Ti3RhCo8 (P2/m)

The starting structure is that of TiCo3 (Pm-3m), with 1/9 of the Co replaced by Rh in one ordered arrangement.

How was it computed?
The geometry is from r2SCAN (our DFT code, 500 eV cutoff) under symmetry constraints. Single-point runs followed with PBEsol+SOC (VASP). Values from PBEsol (our DFT code) follow a separate relaxation.

Computing times, on virtual CPUs of a shared AMD EPYC server
Method | k-points | One run
r2SCAN (our DFT code) | 6×8×4 | 2.6 min on 2 CPUs
PBEsol (our DFT code) | 6×8×4 | 1.8 min on 2 CPUs
PBEsol+SOC (VASP) | 6×8×4 | not given
mBEEF (VASP) | 6×8×4 | not given
r2SCAN+rVV10 (our DFT code) | 6×8×4 | 79 s on 2 CPUs
One run is the wall time to compute the 12-atom cell from scratch, at fixed geometry with those k-points, plus any analysis of its bands, orbitals and charges, which differs between methods.

r2SCAN tends to overstate a metal's moments. The spins were started parallel, and another order may lie lower.

Where are the atoms?
{"space_group": "P2/m (No. 10)", "abc_angstrom": [5.162, 3.592, 8.068], "angles": [90, 106.98, 90], "sites": [["Ti", "1a", 0, 0, 0], ["Ti", "2m", 0.6616, 0, 0.329], ["Co", "2m", 0.1529, 0, 0.3269], ["Co", "2n", 0.327, 0.5, 0.1595], ["Co", "2n", 0.8304, 0.5, 0.1661], ["Co", "1f", 0, 0.5, 0.5], ["Co", "1d", 0.5, 0, 0], ["Rh", "1h", 0.5, 0.5, 0.5]]}

What is known of its stability?
At 0 K, PBEsol finds no imaginary vibration at the zone centre.

What does the calculation predict?
Property | Method and value
Formation energy (eV/atom) | PBEsol gives −0.322
Spin moment per atom (μB) | PBEsol gives 0.14, PBEsol+SOC gives 0.64
Volume per atom (Å³) | PBEsol gives 11.31
Bulk modulus (GPa) | PBEsol gives 237

In Quantum ESPRESSO, PBEsol gives a spin moment per atom of 0.63 μB (while in our DFT code it gives 0.14 μB). The hybrid HSE06 in our DFT code has no result, as its electronic state failed the program's own checks. The hybrid HSE12s in our DFT code has no result, as its electronic state failed the program's own checks.